Zn2GeSiSb4 (I-42m)

Zn2GeSiSb4 was modelled from Zn2GeSiAs4 (I-42m) by replacing As by Sb.

Our DFT code relaxed the cell in r2SCAN, with our DFT code's soft PAW datasets, plane waves to 500 eV, Gaussian smearing of 0.1 eV. A copy was also relaxed with PBEsol (our DFT code).

Computing times, on virtual CPUs of a shared AMD EPYC server
Method | k-points | One run
r2SCAN (our DFT code) | 9×9×9 | 2.5 min on 1 CPU
PBEsol (our DFT code) | 9×9×9 | 1.8 min on 1 CPU
r2SCAN+SOC (our DFT code) | 9×9×9 | 3 min on 2 CPUs
TM (VASP) | 9×9×9 | not given
HSE06 (our DFT code) | 9×9×9 | 1.9 min on 16 CPUs
One run is the wall time to compute the 8-atom cell from scratch, at fixed geometry with those k-points, plus any analysis of its bands, orbitals and charges, which differs between methods.

For the thermal conductivity, force constants were fitted to randomly displaced supercells, with k-meshes of their own, for the phonons' Boltzmann equation with three-phonon, four-phonon and isotope scattering. The crystal is perfect, ordered and at its 0 K volume, and conduction and scattering by electrons are left out. With r2SCAN or PBEsol, half of about 90 measured crystals came within a fifth and nine in ten within a factor of 2, not counting the softest and most anharmonic, for which no value is given. Where a gap was too narrow for Born charges, long-range dipole forces are left out, which in tests changed a value by up to about 10%. A random alloy can conduct several times less than an ordered one, and tens of times less if its masses differ widely. A learned potential lacks long-range dipole forces, and is typically 10 to 25% from DFT.

The crystal is tetragonal (I-42m). Its primitive cell in fractional coordinates:
a, b, c = 7.441, 7.441, 7.441 Å; α, β, γ = 131.9°, 131.9°, 70.39°
Si 0.5 0.5 0
Zn 0.25 0.75 0.5
Zn 0.75 0.25 0.5
Ge 0 0 0
Sb 0.1262 0.6162 0
Sb 0.3838 0.3838 0.51
Sb 0.6162 0.1262 0
Sb 0.8738 0.8738 0.49

Property | Method and value
Formation energy (eV/atom) | r2SCAN gives −0.011, PBEsol gives 0.064
Volume per atom (Å³) | r2SCAN gives 27.96, PBEsol gives 27.57
Mean lattice thermal conductivity at 300 K (W/(m K)) | r2SCAN gives 19.4, PBEsol gives 15.0
Bulk modulus (GPa) | PBEsol gives 54

It has no band gap in r2SCAN. It has none in HSE06 either.

At 0 K, r2SCAN finds no imaginary vibration at the zone centre.